Relaxed structures: Pt3NiSi4

Biaxial strain was applied to Pt3NiSi4 in the (001) plane. Positive strain is tensile. Indices refer to the conventional cell of the ordered crystal (Pm). The atoms and the rest of the lattice relaxed, so that the only stress is the imposed one.

Pt3NiSi4 (Pm), -2% biaxial strain in the (001) plane, relaxed in PBE (VASP):
{"group": "Pm", "cell": {"a": 5.39, "b": 3.498, "c": 6.07, "beta": 90.24}, "sites": [["Ni", "1a", 0.0031, 0, 0.8028], ["Pt", "1a", 0.504, 0, 0.6993], ["Pt", "1b", 0.5012, 0.5, 0.3084], ["Pt", "1b", 0.9989, 0.5, 0.1831], ["Si", "1a", 0.1672, 0, 0.4338], ["Si", "1a", 0.6853, 0, 0.0722], ["Si", "1b", 0.3075, 0.5, 0.9105], ["Si", "1b", 0.8328, 0.5, 0.5901]]}

Pt3NiSi4 (Pm), -1% biaxial strain in the (001) plane, relaxed in PBE (VASP):
{"group": "Pm", "cell": {"a": 5.445, "b": 3.534, "c": 6.007, "beta": 90.22}, "sites": [["Ni", "1a", 0.002, 0, 0.8027], ["Pt", "1a", 0.5028, 0, 0.6989], ["Pt", "1b", 0.5021, 0.5, 0.308], ["Pt", "1b", 0.9994, 0.5, 0.1828], ["Si", "1a", 0.1668, 0, 0.4319], ["Si", "1a", 0.6859, 0, 0.0742], ["Si", "1b", 0.309, 0.5, 0.9096], ["Si", "1b", 0.8319, 0.5, 0.592]]}

Pt3NiSi4 (Pm), +1% biaxial strain in the (001) plane, relaxed in PBE (VASP):
{"group": "Pm", "cell": {"a": 5.555, "b": 3.605, "c": 5.891, "beta": 90.19}, "sites": [["Ni", "1a", 0.9989, 0, 0.8022], ["Pt", "1a", 0.4999, 0, 0.6987], ["Pt", "1b", 0.0009, 0.5, 0.1818], ["Pt", "1b", 0.5042, 0.5, 0.3076], ["Si", "1a", 0.1664, 0, 0.4281], ["Si", "1a", 0.6872, 0, 0.0781], ["Si", "1b", 0.3121, 0.5, 0.9081], ["Si", "1b", 0.8304, 0.5, 0.5954]]}

Pt3NiSi4 (Pm), +2% biaxial strain in the (001) plane, relaxed in PBE (VASP):
{"group": "Pm", "cell": {"a": 5.61, "b": 3.641, "c": 5.836, "beta": 90.18}, "sites": [["Ni", "1a", 0.9968, 0, 0.8018], ["Pt", "1a", 0.498, 0, 0.6986], ["Pt", "1b", 0.002, 0.5, 0.1811], ["Pt", "1b", 0.5057, 0.5, 0.3076], ["Si", "1a", 0.166, 0, 0.4261], ["Si", "1a", 0.6877, 0, 0.08], ["Si", "1b", 0.314, 0.5, 0.9077], ["Si", "1b", 0.8299, 0.5, 0.5971]]}

Pt3NiSi4 (Pm), +2% biaxial strain in the (001) plane, other dimensions held, relaxed in PBE (VASP):
{"group": "Pm", "cell": {"a": 5.61, "b": 3.641, "c": 5.948, "beta": 90.21}, "sites": [["Ni", "1a", 0.9956, 0, 0.8001], ["Pt", "1a", 0.4967, 0, 0.7004], ["Pt", "1b", 0.0038, 0.5, 0.1828], ["Pt", "1b", 0.5072, 0.5, 0.3069], ["Si", "1a", 0.1677, 0, 0.4277], ["Si", "1a", 0.6888, 0, 0.0784], ["Si", "1b", 0.3122, 0.5, 0.9091], ["Si", "1b", 0.8279, 0.5, 0.5947]]}
